Relaxed structures: GaAl7N8

In GaAl7N8, one Al atom in 14 (site 1 of 4) was replaced by Cd or Pb. All runs used one cell of 32 atoms, in which the atoms and the lattice relaxed.

Cd substituting for Al (site 1 of 4) in GaAl7N8 (Cmmm), 1 in 14, relaxed in PBEsol (VASP):
32
Lattice="5.8076 -0.0032 0 -2.9015 -4.1314 -5.8261 2.9015 4.1314 -5.8261" pbc="T T T"
N 4.374 -0.002 -10.221
N 1.429 0.151 -10.223
Ga 2.916 0 -8.733
Al 5.796 0.003 -8.732
N 5.787 2.027 -8.739
N 3.016 -2.114 -8.639
N -0.109 -2.021 -8.639
Al 1.453 -2.067 -7.264
N 1.432 -0.029 -7.286
Al 1.451 2.066 -7.348
Al 4.355 2.064 -7.289
Al -1.451 -2.066 -7.207
N 4.373 0.027 -7.231
N 2.794 2.055 -5.92
N 5.916 2.073 -5.92
N 0.021 -2.076 -5.827
N 2.885 -2.059 -5.827
Al 0.011 -0.003 -5.833
Al 2.893 -0.005 -5.833
Al -1.451 -2.066 -4.376
Al 1.453 -2.067 -4.377
N 4.378 -0.154 -4.397
N 1.434 -0.001 -4.395
Al 1.451 2.066 -4.376
Cd 4.355 2.064 -4.37
N 0.021 -2.031 -2.913
Al 0.012 -0.006 -2.906
Ga 2.892 -0.003 -2.907
N 4.376 0.025 -1.46
N 1.434 -0.03 -1.405
Al 2.915 0.002 -0.007
Al 5.797 0 -0.007

Pb substituting for Al (site 1 of 4) in GaAl7N8 (Cmmm), 1 in 14, relaxed in PBEsol (VASP):
32
Lattice="5.8729 -0.0034 0 -2.9341 -4.1588 -5.864 2.9341 4.1588 -5.864" pbc="T T T"
N 4.42 -0.002 -10.29
N 1.44 0.19 -10.292
Ga 2.966 0.027 -8.771
Al 5.84 0.024 -8.766
N 5.843 2.041 -8.793
N 3.078 -2.133 -8.667
N -0.14 -2.029 -8.667
Al 1.467 2.079 -7.398
Al 1.469 -2.081 -7.3
N 1.447 -0.04 -7.343
N 4.421 0.034 -7.27
Al 4.404 2.078 -7.341
Al -1.467 -2.079 -7.246
N 2.805 2.068 -5.989
N 6.002 2.088 -5.989
Al 0.032 -4.129 -5.893
Al 2.912 -4.126 -5.888
N 0.031 -2.09 -5.869
N 2.908 -2.072 -5.869
Al 0.027 -0.036 -5.888
Al 2.906 -0.033 -5.893
Al -1.467 -2.079 -4.402
Al 1.469 -2.081 -4.405
N 4.433 -0.193 -4.428
N 1.452 -0.001 -4.426
Al 1.467 2.079 -4.411
Pb 4.404 2.078 -4.394
N 0.03 -2.044 -2.929
Al 0.033 -0.028 -2.902
Ga 2.907 -0.03 -2.907
N 4.426 0.036 -1.479
N 1.452 -0.038 -1.406
